Hexagonal NbCu2 from first principles

NbCu2 was modelled from NbAu2 (P6/mmm) by replacing Au by Cu.

r2SCAN: meta-GGA DFT (our DFT code), gave the structure
HSE06: hybrid DFT (our DFT code), relaxed for itself

Computing times, on virtual CPUs of a shared AMD EPYC server
Method | k-points | One run
r2SCAN (our DFT code) | 9×9×14 | 17 s on 1 CPU
r2SCAN+rVV10 (VASP) | 9×9×14 | not given
MS-PBEl (VASP) | 9×9×14 | not given
HSE06 (our DFT code) | 7×7×11 | 25 s on 2 CPUs
HISS+SOC (our DFT code) | 7×7×11 | 52 s on 8 CPUs
One run is the wall time to compute the 3-atom cell from scratch, at fixed geometry with those k-points, plus any analysis of its bands, orbitals and charges, which differs between methods.

The plasma energy is the unscreened one, from the bands' slopes on the Fermi surface, which was sampled on a fine grid of its own, and not on the k-mesh. It is not the plasmon's energy, which is shifted by transitions between bands. Among metals that have been measured, Drude fits to optical data mostly come within 10% of such values for simple and noble metals. They are up to about 40% lower for transition metals and their compounds, and lower still for strongly correlated ones. The mean over directions is a root mean square, and can be far from the value in any one direction: here the values in the basal plane and along c differ by a factor of up to 2.9. The resistivity is only the part that phonons cause in a perfect, ordered crystal, by the Boltzmann equation with harmonic phonons and no thermal expansion. In tests, half of 74 compounds measured 1.1 to 2 times r2SCAN's value, or 1.2 to 2.1 times PBEsol's, in part from their defects. A quarter measured more, carbides often several times as much, and a few about a third less than was computed. The mean over directions is the inverse of the mean conductivity, and is near a polycrystal's value. HSE06 tends to make a metal's bands too wide and its moments too large, so a GGA is often nearer to measurement.

The crystal is hexagonal (P6/mmm). Its primitive cell in JSON:
{"lattice_angstrom": [[4.2591, 0.0, 0.0], [-2.1296, 3.6885, 0.0], [0.0, 0.0, 2.5869]], "species": ["Nb", "Cu", "Cu"], "fractional": [[0.0, 0.0, 0.0], [0.3333, 0.6667, 0.5], [0.6667, 0.3333, 0.5]]}

At 0 K, r2SCAN finds no imaginary vibration in a supercell of 135 atoms.

Method | Formation energy (eV/atom) | Volume per atom (Å³) | Resistivity from phonons at 300 K (mean over directions), in μΩ cm | Drude plasma energy (mean over directions), in eV
r2SCAN | −0.016 | 13.55 | 10.4 | 4.84
HSE06 | 0.023 | 13.67 | n/a | n/a

It has no band gap in r2SCAN, and the states at the Fermi level are mainly Nb d. It has none in HSE06 or HISS+SOC either.